Trigonal Co2NiPt2 from first principles

Co2NiPt2 was modelled from Co2NiAl2 (Cm; itself made from Al by substitution) by replacing Al by Pt.

The geometry is from r2SCAN (our DFT code, 500 eV cutoff) under symmetry constraints. Values from the hybrid HSE06 (our DFT code) and PBEsol (our DFT code) follow a separate relaxation.

Computing times, on virtual CPUs of a shared AMD EPYC server
Method | k-points | One run
r2SCAN (our DFT code) | 11×11×11 | 3.5 min on 1 CPU
PBEsol (our DFT code) | 11×11×11 | 98 s on 1 CPU
r2SCAN (our DFT code, second run) | 11×11×11 | 4.9 min on 2 CPUs
MN15-L (VASP) | 11×11×11 | not given
HSE06 (our DFT code) | 9×9×9 | 79 s on 12 CPUs
HSE12 (our DFT code) | 9×9×9 | 79 s on 12 CPUs
PBEsol+DMFT (w2dynamics) | 12×12×12 | not given
One run is the wall time to compute the 5-atom cell from scratch, at fixed geometry with those k-points, plus any analysis of its bands, orbitals and charges, which differs between methods. DMFT's k-points and times are for primitive cells, which can have fewer atoms, and one run covers its bands and all the iterations of its loop.

A machine-learned potential finds that this structure, once disturbed, distorts and gains at least 127 meV per atom. r2SCAN tends to overstate a metal's moments. HSE06 tends to make a metal's bands too wide and its moments too large, so a GGA is often nearer to measurement. The density of states is a broadened average over interpolated bands, and can be 20% or more from the value at the Fermi level itself. Bulk Co2NiPt2 was computed with parallel spins. At its relaxed geometry under PBEsol, the lower of two antiparallel starts ends about 30 meV per magnetic atom higher, and no other order was tried.

Property | Method and value
Formation energy (eV/atom) | r2SCAN gives −0.035, HSE06 gives −0.308, PBEsol gives 0.105
Spin moment per atom (μB) | r2SCAN gives 1.14, HSE06 gives 1.27, PBEsol gives 1.01
Volume per atom (Å³) | r2SCAN gives 13.07, HSE06 gives 13.56, PBEsol gives 12.59
Density of states at E_F (states/eV per atom) | r2SCAN gives 0.75, HSE06 gives 0.46, PBEsol gives 1.74
Highest phonon at Γ (cm⁻¹) | PBEsol gives 228

It has no band gap in r2SCAN, and the states at the Fermi level are mainly Co d, Pt d and Ni d. It has none in HSE06 or HSE12 either. Dynamical mean-field theory (PBEsol+DMFT in w2dynamics; U = 7.3 eV and J = 0.88 eV on Co d; U = 8.5 eV and J = 0.93 eV on Ni d) describes the paramagnet at 600 K. Such results depend on U and J. The paramagnet is a metal whose carriers scatter off the localised d electrons of Co, so no mass enhancement is given. It has unscreened d moments of up to 1.8 μB.

At 0 K, r2SCAN finds almost no stiffness against one strain.

data_Co2NiPt2
_symmetry_space_group_name_H-M 'R3m'
_symmetry_Int_Tables_number 160
_cell_length_a 4.182
_cell_length_b 4.182
_cell_length_c 12.946
_cell_angle_alpha 90
_cell_angle_beta 90
_cell_angle_gamma 120
loop_
_atom_site_label
_atom_site_fract_x
_atom_site_fract_y
_atom_site_fract_z
Pt1 0 0 0.0033
Pt2 0 0 0.7954
Co1 0 0 0.4007
Co2 0 0 0.2102
Ni1 0 0 0.5904